Relaxed structures: Sc5SiTe4

Films of Sc5SiTe4 with (100) faces were cut to different thicknesses. Each has the bulk's composition, and bare surfaces. Indices refer to the conventional cell of the ordered crystal (I4/m). The in-plane lattice was held at the bulk's, and all atoms relaxed.

The (100) surface of Sc5SiTe4 (I4/m), 4.5 Å film, relaxed in r2SCAN:
10
Lattice="5.7731 0 0 0 9.2452 0 0 0 17.2002" pbc="T T F"
Te 0 0.676 6.5
Sc 2.887 0.688 7.139
Te 2.887 7.195 7.478
Sc 0 7.244 8.132
Si 0 4.623 8.6
Sc 2.887 4.623 8.6
Sc 0 2.001 9.069
Te 2.887 2.05 9.722
Sc 2.887 8.557 10.061
Te 0 8.57 10.7

The (100) surface of Sc5SiTe4 (I4/m), 4.5 Å film, relaxed in PBEsol:
10
Lattice="5.7 0 0 0 9.094 0 0 0 17.2002" pbc="T T F"
Te 0 0.689 6.516
Sc 2.85 0.724 7.15
Te 2.85 7.094 7.457
Sc 0 7.165 8.111
Si 0 4.547 8.6
Sc 2.85 4.547 8.6
Sc 0 1.929 9.09
Te 2.85 2 9.743
Sc 2.85 8.37 10.05
Te 0 8.405 10.685

The (100) surface of Sc5SiTe4 (I4/m), 9.1 Å film, relaxed in r2SCAN:
20
Lattice="5.7731 0 0 0 9.2452 0 0 0 21.7457" pbc="T T F"
Te 0 0.812 6.523
Sc 2.887 0.676 7.048
Te 2.887 7.226 7.528
Sc 0 7.224 7.844
Si 0 4.693 8.53
Sc 2.887 4.669 8.718
Sc 0 2.207 9.216
Te 2.887 1.848 9.585
Te 0 8.435 10.347
Sc 2.887 8.281 10.591
Sc 0 5.587 11.155
Te 2.887 5.433 11.398
Te 0 2.774 12.161
Sc 2.887 2.416 12.53
Sc 0 9.199 13.027
Si 2.887 9.175 13.215
Sc 2.887 6.643 13.902
Te 0 6.642 14.218
Sc 0 3.947 14.698
Te 2.887 3.811 15.223

The (100) surface of Sc5SiTe4 (I4/m), 9.1 Å film, relaxed in PBEsol:
20
Lattice="5.7 0 0 0 9.094 0 0 0 21.7457" pbc="T T F"
Te 0 0.819 6.572
Sc 2.85 0.699 7.106
Te 2.85 7.117 7.588
Sc 0 7.148 7.886
Si 0 4.619 8.553
Sc 2.85 4.571 8.73
Sc 0 2.139 9.246
Te 2.85 1.799 9.639
Te 0 8.342 10.36
Sc 2.85 8.104 10.574
Sc 0 5.537 11.172
Te 2.85 5.299 11.386
Te 0 2.748 12.107
Sc 2.85 2.408 12.5
Sc 0 9.07 13.016
Si 2.85 9.022 13.192
Sc 2.85 6.493 13.86
Te 0 6.524 14.158
Sc 0 3.848 14.64
Te 2.85 3.728 15.174

The (100) surface of Sc5SiTe4 (I4/m), 13.6 Å film, relaxed in r2SCAN:
30
Lattice="5.7731 0 0 0 9.2452 0 0 0 26.2913" pbc="T T F"
Te 0 0.796 6.445
Sc 2.887 0.708 6.929
Te 2.887 7.263 7.505
Sc 0 7.257 7.811
Si 0 4.689 8.428
Sc 2.887 4.685 8.681
Sc 0 2.182 9.133
Te 2.887 1.851 9.457
Te 0 8.425 10.378
Sc 2.887 8.373 10.621
Sc 0 5.468 10.973
Te 2.887 5.504 11.397
Te 0 2.809 12.232
Sc 2.887 2.455 12.27
Sc 0 0 13.146
Si 2.887 0 13.146
Sc 2.887 6.79 14.021
Te 0 6.436 14.059
Te 2.887 3.741 14.894
Sc 0 3.777 15.318
Sc 2.887 0.873 15.67
Te 0 0.82 15.914
Te 2.887 7.394 16.834
Sc 0 7.063 17.158
Sc 2.887 4.56 17.611
Si 0 4.556 17.864
Sc 0 1.988 18.48
Te 2.887 1.983 18.786
Sc 2.887 8.538 19.363
Te 0 8.449 19.846

The (100) surface of Sc5SiTe4 (I4/m), 13.6 Å film, relaxed in PBEsol:
30
Lattice="5.7 0 0 0 9.094 0 0 0 26.2913" pbc="T T F"
Te 0 0.826 6.549
Sc 2.85 0.724 7.01
Te 2.85 7.155 7.592
Sc 0 7.183 7.886
Si 0 4.616 8.477
Sc 2.85 4.608 8.744
Sc 0 2.142 9.248
Te 2.85 1.813 9.527
Te 0 8.34 10.414
Sc 2.85 8.19 10.616
Sc 0 5.424 11.008
Te 2.85 5.387 11.435
Sc 2.85 2.445 12.278
Te 0 2.786 12.27
Sc 0 0 13.146
Si 2.85 0 13.146
Te 0 6.308 14.021
Sc 2.85 6.649 14.013
Te 2.85 3.707 14.856
Sc 0 3.67 15.284
Sc 2.85 0.904 15.675
Te 0 0.754 15.877
Te 2.85 7.281 16.765
Sc 0 6.952 17.043
Sc 2.85 4.486 17.547
Si 0 4.478 17.815
Sc 0 1.911 18.406
Te 2.85 1.939 18.699
Sc 2.85 8.37 19.281
Te 0 8.268 19.742

The (100) surface of Sc5SiTe4 (I4/m), 18.2 Å film, relaxed in r2SCAN:
40
Lattice="5.7731 0 0 0 9.2452 0 0 0 30.8368" pbc="T T F"
Te 0 0.79 6.427
Sc 2.887 0.685 6.915
Te 2.887 7.233 7.441
Sc 0 7.255 7.792
Si 0 4.688 8.416
Sc 2.887 4.69 8.679
Sc 0 2.18 9.114
Te 2.887 1.85 9.427
Te 0 8.431 10.348
Sc 2.887 8.338 10.512
Sc 0 5.48 10.956
Te 2.887 5.502 11.38
Sc 2.887 2.475 12.235
Te 0 2.811 12.194
Si 2.887 9.235 13.042
Sc 0 0.011 13.122
Te 0 6.419 13.96
Sc 2.887 6.811 13.972
Te 2.887 3.747 14.915
Sc 0 3.797 15.337
Sc 2.887 0.826 15.5
Te 0 0.875 15.922
Sc 0 7.057 16.865
Te 2.887 7.449 16.877
Sc 2.887 4.611 17.715
Si 0 4.633 17.794
Te 2.887 1.812 18.642
Sc 0 2.148 18.601
Te 0 8.365 19.456
Sc 2.887 8.388 19.881
Sc 0 5.53 20.324
Te 2.887 5.437 20.489
Te 0 2.773 21.41
Sc 2.887 2.442 21.723
Sc 0 9.178 22.157
Si 2.887 9.18 22.421
Sc 2.887 6.613 23.045
Te 0 6.635 23.396
Sc 0 3.937 23.922
Te 2.887 3.833 24.41

The (100) surface of Sc5SiTe4 (I4/m), 18.2 Å film, relaxed in PBEsol:
40
Lattice="5.7 0 0 0 9.094 0 0 0 30.8368" pbc="T T F"
Te 0 0.825 6.568
Sc 2.85 0.707 7.029
Te 2.85 7.127 7.551
Sc 0 7.19 7.906
Si 0 4.619 8.49
Sc 2.85 4.622 8.788
Sc 0 2.149 9.262
Te 2.85 1.814 9.532
Te 0 8.353 10.428
Sc 2.85 8.153 10.529
Sc 0 5.441 11.007
Te 2.85 5.396 11.47
Sc 2.85 2.461 12.276
Te 0 2.794 12.27
Si 2.85 9.072 13.068
Sc 0 0.014 13.168
Te 0 6.299 13.945
Sc 2.85 6.669 14.042
Te 2.85 3.701 14.91
Sc 0 3.72 15.318
Sc 2.85 0.827 15.519
Te 0 0.846 15.927
Sc 0 6.972 16.795
Te 2.85 7.342 16.891
Sc 2.85 4.533 17.669
Si 0 4.569 17.769
Te 2.85 1.753 18.567
Sc 0 2.086 18.561
Te 0 8.245 19.367
Sc 2.85 8.2 19.829
Sc 0 5.488 20.307
Te 2.85 5.288 20.409
Te 0 2.733 21.305
Sc 2.85 2.398 21.575
Sc 0 9.019 22.049
Si 2.85 9.022 22.347
Sc 2.85 6.451 22.931
Te 0 6.514 23.286
Sc 0 3.84 23.807
Te 2.85 3.722 24.269
